Relaxed structures: Si3C

Biaxial strain was applied to Si3C in the (100) plane. Positive strain is tensile. The atoms and the rest of the lattice relaxed, so that the only stress is the imposed one.

Si3C (Pmn21), relaxed in AM05 (VASP):
{"group": "Pmn2_1", "cell": {"a": 3.355, "b": 5.763, "c": 6.042}, "sites": [["C", "2a", 0, 0.2958, 0.6658], ["Si", "2a", 0, 0.2016, 0.3645], ["Si", "2a", 0, 0.629, 0.6621], ["Si", "2a", 0, 0.7962, 0.3076]]}

Si3C (Pmn21), relaxed in MS-B86bl (VASP):
{"group": "Pmn2_1", "cell": {"a": 3.403, "b": 5.781, "c": 6.057}, "sites": [["C", "2a", 0, 0.296, 0.6656], ["Si", "2a", 0, 0.2039, 0.3624], ["Si", "2a", 0, 0.6305, 0.6638], ["Si", "2a", 0, 0.7971, 0.3083]]}

Si3C (Pmn21), -0.5% biaxial strain in the (100) plane, relaxed in PBEsol (our DFT code):
{"group": "Pmn2_1", "cell": {"a": 3.368, "b": 5.74, "c": 6.014}, "sites": [["C", "2a", 0, 0.2956, 0.6662], ["Si", "2a", 0, 0.2018, 0.364], ["Si", "2a", 0, 0.6296, 0.6625], ["Si", "2a", 0, 0.7964, 0.3072]]}

Si3C (Pmn21), -0.5% biaxial strain in the (100) plane, relaxed in AM05 (VASP):
{"group": "Pmn2_1", "cell": {"a": 3.371, "b": 5.734, "c": 6.012}, "sites": [["C", "2a", 0, 0.2953, 0.6664], ["Si", "2a", 0, 0.202, 0.3639], ["Si", "2a", 0, 0.6294, 0.6627], ["Si", "2a", 0, 0.7961, 0.3071]]}

Si3C (Pmn21), -0.5% biaxial strain in the (100) plane, relaxed in r2SCAN (our DFT code):
{"group": "Pmn2_1", "cell": {"a": 3.392, "b": 5.742, "c": 6.011}, "sites": [["C", "2a", 0, 0.2966, 0.666], ["Si", "2a", 0, 0.2031, 0.3626], ["Si", "2a", 0, 0.6315, 0.6637], ["Si", "2a", 0, 0.7972, 0.3076]]}

Si3C (Pmn21), -0.5% biaxial strain in the (100) plane, relaxed in MS-B86bl (VASP):
{"group": "Pmn2_1", "cell": {"a": 3.411, "b": 5.751, "c": 6.027}, "sites": [["C", "2a", 0, 0.2956, 0.6661], ["Si", "2a", 0, 0.204, 0.362], ["Si", "2a", 0, 0.6306, 0.664], ["Si", "2a", 0, 0.7971, 0.3079]]}

Si3C (Pmn21), -1% biaxial strain in the (100) plane, relaxed in PBEsol (our DFT code):
{"group": "Pmn2_1", "cell": {"a": 3.38, "b": 5.711, "c": 5.984}, "sites": [["C", "2a", 0, 0.2952, 0.6668], ["Si", "2a", 0, 0.202, 0.3635], ["Si", "2a", 0, 0.6299, 0.663], ["Si", "2a", 0, 0.7963, 0.3068]]}

Si3C (Pmn21), -1% biaxial strain in the (100) plane, relaxed in AM05 (VASP):
{"group": "Pmn2_1", "cell": {"a": 3.382, "b": 5.706, "c": 5.981}, "sites": [["C", "2a", 0, 0.2948, 0.6669], ["Si", "2a", 0, 0.2022, 0.3635], ["Si", "2a", 0, 0.6296, 0.663], ["Si", "2a", 0, 0.7961, 0.3066]]}

Si3C (Pmn21), -1% biaxial strain in the (100) plane, relaxed in r2SCAN (our DFT code):
{"group": "Pmn2_1", "cell": {"a": 3.4, "b": 5.714, "c": 5.98}, "sites": [["C", "2a", 0, 0.2962, 0.6665], ["Si", "2a", 0, 0.2032, 0.3623], ["Si", "2a", 0, 0.6316, 0.664], ["Si", "2a", 0, 0.7972, 0.3073]]}

Si3C (Pmn21), -1% biaxial strain in the (100) plane, relaxed in MS-B86bl (VASP):
{"group": "Pmn2_1", "cell": {"a": 3.419, "b": 5.722, "c": 5.997}, "sites": [["C", "2a", 0, 0.2951, 0.6665], ["Si", "2a", 0, 0.2041, 0.3617], ["Si", "2a", 0, 0.6308, 0.6642], ["Si", "2a", 0, 0.7971, 0.3075]]}

Si3C (Pmn21), -1.5% biaxial strain in the (100) plane, relaxed in PBEsol (our DFT code):
{"group": "Pmn2_1", "cell": {"a": 3.391, "b": 5.682, "c": 5.954}, "sites": [["C", "2a", 0, 0.2947, 0.6673], ["Si", "2a", 0, 0.2022, 0.3631], ["Si", "2a", 0, 0.6301, 0.6633], ["Si", "2a", 0, 0.7963, 0.3063]]}

Si3C (Pmn21), -1.5% biaxial strain in the (100) plane, relaxed in AM05 (VASP):
{"group": "Pmn2_1", "cell": {"a": 3.392, "b": 5.677, "c": 5.951}, "sites": [["C", "2a", 0, 0.2943, 0.6674], ["Si", "2a", 0, 0.2024, 0.3631], ["Si", "2a", 0, 0.6299, 0.6634], ["Si", "2a", 0, 0.796, 0.3062]]}

Si3C (Pmn21), -1.5% biaxial strain in the (100) plane, relaxed in r2SCAN (our DFT code):
{"group": "Pmn2_1", "cell": {"a": 3.409, "b": 5.685, "c": 5.95}, "sites": [["C", "2a", 0, 0.2957, 0.667], ["Si", "2a", 0, 0.2034, 0.362], ["Si", "2a", 0, 0.6318, 0.6643], ["Si", "2a", 0, 0.7972, 0.3068]]}

Si3C (Pmn21), -1.5% biaxial strain in the (100) plane, relaxed in MS-B86bl (VASP):
{"group": "Pmn2_1", "cell": {"a": 3.427, "b": 5.694, "c": 5.966}, "sites": [["C", "2a", 0, 0.2946, 0.667], ["Si", "2a", 0, 0.2043, 0.3614], ["Si", "2a", 0, 0.6309, 0.6645], ["Si", "2a", 0, 0.7971, 0.3071]]}

Si3C (Pmn21), -1.5% biaxial strain in the (100) plane, other dimensions held, relaxed in PBEsol (our DFT code):
{"group": "Pmn2_1", "cell": {"a": 3.352, "b": 5.682, "c": 5.954}, "sites": [["C", "2a", 0, 0.2949, 0.667], ["Si", "2a", 0, 0.2012, 0.3639], ["Si", "2a", 0, 0.6296, 0.6624], ["Si", "2a", 0, 0.7963, 0.3068]]}

Si3C (Pmn21), -1.5% biaxial strain in the (100) plane, other dimensions held, relaxed in AM05 (VASP):
{"group": "Pmn2_1", "cell": {"a": 3.356, "b": 5.677, "c": 5.951}, "sites": [["C", "2a", 0, 0.2945, 0.6671], ["Si", "2a", 0, 0.2014, 0.3638], ["Si", "2a", 0, 0.6294, 0.6625], ["Si", "2a", 0, 0.7961, 0.3066]]}

Si3C (Pmn21), -1.5% biaxial strain in the (100) plane, other dimensions held, relaxed in r2SCAN (our DFT code):
{"group": "Pmn2_1", "cell": {"a": 3.384, "b": 5.685, "c": 5.95}, "sites": [["C", "2a", 0, 0.2958, 0.6668], ["Si", "2a", 0, 0.2028, 0.3624], ["Si", "2a", 0, 0.6315, 0.6637], ["Si", "2a", 0, 0.7971, 0.3071]]}

Si3C (Pmn21), -1.5% biaxial strain in the (100) plane, other dimensions held, relaxed in MS-B86bl (VASP):
{"group": "Pmn2_1", "cell": {"a": 3.402, "b": 5.694, "c": 5.966}, "sites": [["C", "2a", 0, 0.2947, 0.6669], ["Si", "2a", 0, 0.2036, 0.3618], ["Si", "2a", 0, 0.6306, 0.664], ["Si", "2a", 0, 0.7971, 0.3073]]}
